Relaxed structures: RuCuAl4

Biaxial strain was applied to RuCuAl4 in the (001) plane. Positive strain is tensile. The atoms and the rest of the lattice relaxed, so that the only stress is the imposed one.

RuCuAl4 (P4/mmm), relaxed in LDA (GPAW):
{"group": "P4/mmm", "cell": {"a": 4.069, "c": 5.739}, "sites": [["Al", "4i", 0, 0.5, 0.2504], ["Cu", "1c", 0.5, 0.5, 0], ["Ru", "1b", 0, 0, 0.5]]}

RuCuAl4 (P4/mmm), +0.75% biaxial strain in the (001) plane, relaxed in r2SCAN (VASP):
{"group": "P4/mmm", "cell": {"a": 4.144, "c": 5.734}, "sites": [["Al", "4i", 0, 0.5, 0.2516], ["Cu", "1c", 0.5, 0.5, 0], ["Ru", "1b", 0, 0, 0.5]]}

RuCuAl4 (P4/mmm), +0.75% biaxial strain in the (001) plane, relaxed in PBEsol (VASP):
{"group": "P4/mmm", "cell": {"a": 4.138, "c": 5.731}, "sites": [["Al", "4i", 0, 0.5, 0.2517], ["Cu", "1c", 0.5, 0.5, 0], ["Ru", "1b", 0, 0, 0.5]]}

RuCuAl4 (P4/mmm), +0.75% biaxial strain in the (001) plane, relaxed in LDA (GPAW):
{"group": "P4/mmm", "cell": {"a": 4.099, "c": 5.696}, "sites": [["Al", "4i", 0, 0.5, 0.2508], ["Cu", "1c", 0.5, 0.5, 0], ["Ru", "1b", 0, 0, 0.5]]}

RuCuAl4 (P4/mmm), +1.5% biaxial strain in the (001) plane, relaxed in r2SCAN (VASP):
{"group": "P4/mmm", "cell": {"a": 4.174, "c": 5.696}, "sites": [["Al", "4i", 0, 0.5, 0.2521], ["Cu", "1c", 0.5, 0.5, 0], ["Ru", "1b", 0, 0, 0.5]]}

RuCuAl4 (P4/mmm), +1.5% biaxial strain in the (001) plane, relaxed in PBEsol (VASP):
{"group": "P4/mmm", "cell": {"a": 4.169, "c": 5.692}, "sites": [["Al", "4i", 0, 0.5, 0.2521], ["Cu", "1c", 0.5, 0.5, 0], ["Ru", "1b", 0, 0, 0.5]]}

RuCuAl4 (P4/mmm), +1.5% biaxial strain in the (001) plane, relaxed in LDA (GPAW):
{"group": "P4/mmm", "cell": {"a": 4.13, "c": 5.656}, "sites": [["Al", "4i", 0, 0.5, 0.2513], ["Cu", "1c", 0.5, 0.5, 0], ["Ru", "1b", 0, 0, 0.5]]}

RuCuAl4 (P4/mmm), +2.25% biaxial strain in the (001) plane, relaxed in r2SCAN (VASP):
{"group": "P4/mmm", "cell": {"a": 4.205, "c": 5.662}, "sites": [["Al", "4i", 0, 0.5, 0.2526], ["Cu", "1c", 0.5, 0.5, 0], ["Ru", "1b", 0, 0, 0.5]]}

RuCuAl4 (P4/mmm), +2.25% biaxial strain in the (001) plane, relaxed in PBEsol (VASP):
{"group": "P4/mmm", "cell": {"a": 4.2, "c": 5.657}, "sites": [["Al", "4i", 0, 0.5, 0.2525], ["Cu", "1c", 0.5, 0.5, 0], ["Ru", "1b", 0, 0, 0.5]]}

RuCuAl4 (P4/mmm), +2.25% biaxial strain in the (001) plane, relaxed in LDA (GPAW):
{"group": "P4/mmm", "cell": {"a": 4.16, "c": 5.62}, "sites": [["Al", "4i", 0, 0.5, 0.2518], ["Cu", "1c", 0.5, 0.5, 0], ["Ru", "1b", 0, 0, 0.5]]}

RuCuAl4 (P4/mmm), +2.25% biaxial strain in the (001) plane, other dimensions held, relaxed in r2SCAN (VASP):
{"group": "P4/mmm", "cell": {"a": 4.205, "c": 5.777}, "sites": [["Al", "4i", 0, 0.5, 0.2537], ["Cu", "1c", 0.5, 0.5, 0], ["Ru", "1b", 0, 0, 0.5]]}

RuCuAl4 (P4/mmm), +2.25% biaxial strain in the (001) plane, other dimensions held, relaxed in PBEsol (VASP):
{"group": "P4/mmm", "cell": {"a": 4.2, "c": 5.774}, "sites": [["Al", "4i", 0, 0.5, 0.2537], ["Cu", "1c", 0.5, 0.5, 0], ["Ru", "1b", 0, 0, 0.5]]}

RuCuAl4 (P4/mmm), +2.25% biaxial strain in the (001) plane, other dimensions held, relaxed in LDA (GPAW):
{"group": "P4/mmm", "cell": {"a": 4.16, "c": 5.74}, "sites": [["Al", "4i", 0, 0.5, 0.2528], ["Cu", "1c", 0.5, 0.5, 0], ["Ru", "1b", 0, 0, 0.5]]}
